Relaxed structures: GeSe

In GeSe, every Se atom was replaced by S or Te. Each began in the structure of GeSe, and the atoms and the lattice relaxed within its symmetry.

GeSe (Fm-3m), unstable to distortion according to a learned potential, relaxed in LDA+SOC (VASP):
{"group": "Fm-3m", "cell": {"a": 5.53}, "sites": [["Ge", "4a", 0, 0, 0], ["Se", "4b", 0, 0, 0.5]]}

GeSe (Fm-3m), unstable to distortion according to a learned potential, relaxed in r2SCAN+rVV10 (VASP):
{"group": "Fm-3m", "cell": {"a": 5.598}, "sites": [["Ge", "4a", 0, 0, 0], ["Se", "4b", 0, 0, 0.5]]}

GeS (Fm-3m), unstable to distortion according to a learned potential, relaxed in LDA+SOC (VASP):
{"group": "Fm-3m", "cell": {"a": 5.31}, "sites": [["Ge", "4a", 0, 0, 0], ["S", "4b", 0, 0, 0.5]]}

GeTe (Fm-3m), unstable to distortion according to a learned potential, relaxed in LDA+SOC (VASP):
{"group": "Fm-3m", "cell": {"a": 5.882}, "sites": [["Ge", "4a", 0, 0, 0], ["Te", "4b", 0, 0, 0.5]]}

GeS (Fm-3m), held on the lattice of GeSe, relaxed in PBE (Quantum ESPRESSO):
{"group": "Fm-3m", "cell": {"a": 5.66}, "sites": [["Ge", "4a", 0, 0, 0], ["S", "4b", 0, 0, 0.5]]}

GeS (Fm-3m), held on the lattice of GeSe, relaxed in LDA+SOC (VASP):
{"group": "Fm-3m", "cell": {"a": 5.53}, "sites": [["Ge", "4a", 0, 0, 0], ["S", "4b", 0, 0, 0.5]]}

GeS (Fm-3m), held on the lattice of GeSe, relaxed in r2SCAN+rVV10 (VASP):
{"group": "Fm-3m", "cell": {"a": 5.598}, "sites": [["Ge", "4a", 0, 0, 0], ["S", "4b", 0, 0, 0.5]]}
